Relaxed structures: Nb4VN5

In Nb4VN5, every V atom was replaced by Al, Cr or Ta. Each began in the structure of Nb4VN5, and the atoms and the lattice relaxed within its symmetry.

Nb4TaN5 (C2/m), unstable to distortion according to a learned potential, relaxed in PBE:
{"group": "C2/m", "cell": {"a": 10.347, "b": 3.102, "c": 7.785, "beta": 119.61}, "sites": [["N", "2b", 0, 0.5, 0], ["N", "4i", 0.1065, 0, 0.4233], ["N", "4i", 0.2072, 0.5, 0.7981], ["Nb", "4i", 0.0927, 0, 0.8836], ["Nb", "4i", 0.1787, 0.5, 0.2915], ["Ta", "2d", 0, 0.5, 0.5]]}
